Hf3Ti2N5 (C2/m)

The starting structure is that of HfN (Fm-3m), with 2/5 of the Hf replaced by Ti in one ordered arrangement.

PBE: plane-wave DFT, gave the structure
PET-MAD-S 1.6: machine-learned potential, relaxed for itself

Computing times, on virtual CPUs of a shared Intel Xeon (Granite Rapids) server
Method | k-points | One run
PBE | 9×9×9 | 65 s on 6 CPUs
r2SCAN | 9×9×9 | 2.8 min on 2 CPUs
PET-MAD-S 1.6 | n/a | under 1 s on 1 CPU
One run is the wall time to compute the 10-atom cell from scratch, at fixed geometry with those k-points, plus any analysis of its bands, orbitals and charges, which differs between methods.

The density of states is a broadened average over interpolated bands, and can be 20% or more from the value at the Fermi level itself.

{"space_group": "C2/m (No. 12)", "abc_angstrom": [10.417, 3.149, 7.697], "angles": [90, 119.41, 90], "sites": [["N", "4i", 0.3969, 0, 0.5994], ["N", "4i", 0.7972, 0, 0.201], ["N", "2a", 0, 0, 0], ["Ti", "4i", 0.204, 0, 0.3124], ["Hf", "2c", 0, 0, 0.5], ["Hf", "4i", 0.4026, 0, 0.0997]]}

At 0 K, PBE finds no imaginary vibration at the zone centre.

Property | Method and value
Formation energy (eV/atom) | PBE gives −1.662, PET-MAD-S 1.6 gives −1.939
Volume per atom (Å³) | PBE gives 11.00, PET-MAD-S 1.6 gives 10.87
Bulk modulus (GPa) | PBE gives 253, PET-MAD-S 1.6 gives 229
Density of states at E_F (states/eV per atom) | PBE gives 0.40
Shear modulus (GPa) | PBE gives 159, PET-MAD-S 1.6 gives 139
Debye temperature from elasticity (K) | PBE gives 575, PET-MAD-S 1.6 gives 538
Highest phonon at Γ (cm⁻¹) | PBE gives 567, PET-MAD-S 1.6 gives 569

It has no band gap in PBE, and the states at the Fermi level are mainly Ti d and Hf d.